Relaxed structures: ScZnGa5

One point defect at a time was put into ScZnGa5: Zn vacancy; B interstitial. The perfect cell has 28 atoms. Its lattice was held, and the atoms relaxed.

A neutral Zn vacancy in ScZnGa5 (P4/mmm), 28-atom cell, relaxed in r2SCAN:
{"group": "I4/mmm", "cell": {"a": 8.702, "c": 13.044}, "sites": [["Ga", "8f", 0.25, 0.25, 0.25], ["Ga", "16n", 0, 0.2273, 0.0987], ["Ga", "16n", 0, 0.2545, 0.3943], ["Sc", "4d", 0, 0.5, 0.25], ["Sc", "4e", 0, 0, 0.2575], ["Zn", "2b", 0, 0, 0.5], ["Zn", "4c", 0, 0.5, 0]]}

A neutral Zn vacancy in ScZnGa5 (P4/mmm), 28-atom cell, relaxed in PBEsol:
{"group": "I4/mmm", "cell": {"a": 8.643, "c": 13.017}, "sites": [["Ga", "8f", 0.25, 0.25, 0.25], ["Ga", "16n", 0, 0.2279, 0.0993], ["Ga", "16n", 0, 0.2542, 0.3938], ["Sc", "4d", 0, 0.5, 0.25], ["Sc", "4e", 0, 0, 0.2574], ["Zn", "2b", 0, 0, 0.5], ["Zn", "4c", 0, 0.5, 0]]}

A neutral B interstitial in ScZnGa5 (P4/mmm), 28-atom cell, relaxed in r2SCAN:
29
Lattice="0 8.7022 0 -8.7022 0 0 4.3511 4.3511 6.5218" pbc="T T T"
Sc -8.501 4.478 0.06
Sc -4.553 4.478 0.06
Sc -8.503 8.428 0.06
Sc -4.55 8.427 0.061
Ga -6.526 2.099 0.383
Ga -2.172 6.45 0.384
B -6.528 6.449 1.05
Ga -4.184 2.102 1.826
Ga -0.17 2.102 1.827
Ga -2.176 4.108 1.826
Ga -2.176 8.793 1.825
Ga -6.527 4.472 2.099
Ga -4.553 6.451 2.098
Ga 0.2 6.452 2.098
Ga -6.527 8.424 2.097
Zn -4.313 4.24 3.292
Zn -0.039 4.24 3.293
Zn -4.314 8.665 3.29
Zn -0.038 8.665 3.29
Ga -2.176 4.616 4.595
Ga -2.176 8.288 4.593
Ga -4.683 10.803 4.591
Ga 0.336 10.802 4.592
Ga 2.176 4.166 4.759
Ga -4.244 6.453 4.758
Ga -0.107 6.452 4.757
Ga 2.175 8.737 4.758
Ga -2.174 10.804 5.497
Ga 2.175 6.453 6.314

A neutral B interstitial in ScZnGa5 (P4/mmm), 28-atom cell, relaxed in PBEsol:
29
Lattice="0 8.6428 0 -8.6428 0 0 4.3214 4.3214 6.5084" pbc="T T T"
Sc -8.408 4.482 0.053
Sc -4.556 4.481 0.053
Sc -8.407 8.333 0.053
Sc -4.557 8.333 0.053
Ga -6.483 2.087 0.34
Ga -2.16 6.408 0.342
B -6.482 6.409 1.017
Ga -4.199 2.086 1.808
Ga -0.122 2.086 1.808
Ga -2.161 4.122 1.809
Ga -2.161 8.695 1.808
Ga -6.483 4.437 2.097
Ga -4.504 6.408 2.095
Ga 0.182 6.408 2.096
Ga -6.482 8.382 2.098
Zn -4.28 4.204 3.29
Zn -0.042 4.205 3.29
Zn -4.28 8.609 3.29
Zn -0.041 8.61 3.29
Ga -2.16 4.625 4.581
Ga -2.161 8.19 4.581
Ga -4.699 10.729 4.581
Ga 0.379 10.728 4.582
Ga 2.161 4.206 4.779
Ga -4.282 6.407 4.778
Ga -0.039 6.407 4.778
Ga 2.161 8.608 4.779
Ga -2.16 10.73 5.435
Ga 2.161 6.407 6.406
